Relaxed structures: VSn3S6Se2

Biaxial strain was applied to VSn3S6Se2 in the (001) plane. Positive strain is tensile. Indices refer to the conventional cell of the ordered crystal (P2/m). The atoms and the rest of the lattice relaxed, so that the only stress is the imposed one.

VSn3S6Se2 (P2/m), -1.6% biaxial strain in the (001) plane, spin-polarized, relaxed in PBE+D3(BJ) (VASP):
{"group": "P2/m", "cell": {"a": 6.291, "b": 3.524, "c": 11.737, "beta": 90.89}, "sites": [["S", "2m", 0.3361, 0, 0.1287], ["S", "2m", 0.3534, 0, 0.6149], ["S", "2n", 0.1651, 0.5, 0.8711], ["Se", "2n", 0.1931, 0.5, 0.3628], ["Sn", "1a", 0, 0, 0], ["Sn", "1c", 0, 0, 0.5], ["Sn", "1e", 0.5, 0.5, 0], ["V", "1h", 0.5, 0.5, 0.5]]}

VSn3S6Se2 (P2/m), -0.8% biaxial strain in the (001) plane, spin-polarized, relaxed in PBE+D3(BJ) (VASP):
{"group": "P2/m", "cell": {"a": 6.342, "b": 3.552, "c": 11.636, "beta": 90.82}, "sites": [["S", "2m", 0.3361, 0, 0.129], ["S", "2m", 0.3535, 0, 0.615], ["S", "2n", 0.1652, 0.5, 0.8709], ["Se", "2n", 0.1936, 0.5, 0.363], ["Sn", "1a", 0, 0, 0], ["Sn", "1c", 0, 0, 0.5], ["Sn", "1e", 0.5, 0.5, 0], ["V", "1h", 0.5, 0.5, 0.5]]}

VSn3S6Se2 (P2/m), +0.8% biaxial strain in the (001) plane, spin-polarized, relaxed in PBE+D3(BJ) (VASP):
{"group": "P2/m", "cell": {"a": 6.445, "b": 3.61, "c": 11.396, "beta": 90.69}, "sites": [["S", "2m", 0.3359, 0, 0.1299], ["S", "2m", 0.3536, 0, 0.6152], ["S", "2n", 0.1654, 0.5, 0.8699], ["Se", "2n", 0.1944, 0.5, 0.3629], ["Sn", "1a", 0, 0, 0], ["Sn", "1c", 0, 0, 0.5], ["Sn", "1e", 0.5, 0.5, 0], ["V", "1h", 0.5, 0.5, 0.5]]}

VSn3S6Se2 (P2/m), +1.6% biaxial strain in the (001) plane, spin-polarized, relaxed in PBE+D3(BJ) (VASP):
{"group": "P2/m", "cell": {"a": 6.496, "b": 3.638, "c": 11.248, "beta": 90.64}, "sites": [["S", "2m", 0.3359, 0, 0.1307], ["S", "2m", 0.3537, 0, 0.6154], ["S", "2n", 0.1655, 0.5, 0.8691], ["Se", "2n", 0.1946, 0.5, 0.3625], ["Sn", "1a", 0, 0, 0], ["Sn", "1c", 0, 0, 0.5], ["Sn", "1e", 0.5, 0.5, 0], ["V", "1h", 0.5, 0.5, 0.5]]}

VSn3S6Se2 (P2/m), +1.6% biaxial strain in the (001) plane, other dimensions held, spin-polarized, relaxed in PBE+D3(BJ) (VASP):
{"group": "P2/m", "cell": {"a": 6.496, "b": 3.638, "c": 11.526, "beta": 90.77}, "sites": [["S", "2m", 0.3363, 0, 0.1278], ["S", "2m", 0.354, 0, 0.613], ["S", "2n", 0.1648, 0.5, 0.872], ["Se", "2n", 0.194, 0.5, 0.3651], ["Sn", "1a", 0, 0, 0], ["Sn", "1c", 0, 0, 0.5], ["Sn", "1e", 0.5, 0.5, 0], ["V", "1h", 0.5, 0.5, 0.5]]}
